Crystal record: Pb4SSe3 (Imm2)

This crystal was built from Cd4SSe3 (Cm; itself made from CdSe by substitution) by replacing Cd by Pb.

The geometry is from LDA (GPAW, 550 eV cutoff) under symmetry constraints. Single-point runs followed with the hybrid HSE06 (VASP), mBJ (VASP) and revPBE (Quantum ESPRESSO).

Computing times, on virtual CPUs of a shared server
Method | k-points | One run
LDA (GPAW) | 6×6×6 | 3.9 min on 6 CPUs
revPBE (Quantum ESPRESSO) | 6×6×6 | not given
mBJ (VASP) | 6×6×6 | not given
HSE06 (VASP) | 3×3×3 | not given
One run is the wall time to compute the 8-atom cell from scratch, at fixed geometry with those k-points, plus any analysis of its bands, orbitals and charges, which differs between methods.

The cell's proportions changed by 37% as it relaxed. The HSE06 k-mesh misses a band edge, which was reached by a step of 0.63 eV along the LDA bands. Spin-orbit coupling is left out of the properties listed below, though the crystal holds Pb. The formation energy's elemental references include the S8 molecule. In LDA, the conduction edge lies off the points of symmetry and was only roughly located, which at times puts the electron mass 10% or more off. In LDA, the valence edge lies off the points of symmetry and was only roughly located, which at times puts the hole mass 10% or more off.

data_Pb4SSe3
_symmetry_space_group_name_H-M 'Imm2'
_symmetry_Int_Tables_number 44
_cell_length_a 5.037
_cell_length_b 12.014
_cell_length_c 8.664
_cell_angle_alpha 90
_cell_angle_beta 90
_cell_angle_gamma 90
loop_
_atom_site_label
_atom_site_fract_x
_atom_site_fract_y
_atom_site_fract_z
S1 0.5 0 0.1695
Se1 0 0.2501 0.3332
Se2 0 0 0.664
Pb1 0 0.5 0.3395
Pb2 0 0.2547 0.6674
Pb3 0 0 0.3258

Band gap (eV): LDA gives 0.92, HSE06 gives 1.56, mBJ gives 1.66, revPBE gives 1.13
Formation energy (eV/atom): LDA gives −0.402
Volume per atom (Å³): LDA gives 32.77
Harmonic-mean electron mass (m_e): LDA gives 0.215, mBJ gives 0.285
Harmonic-mean hole mass (m_e): LDA gives 0.20, mBJ gives 0.28

In LDA the gap is direct; the valence edge is mainly Se p and Pb s; the conduction edge is mainly Pb p. Local-orbital LDA in the program CP2K has no result, as its relaxation didn't settle in 14 steps. The machine-learned potential MACE-MPA-0 has no result, as it relaxes the crystal to another structure.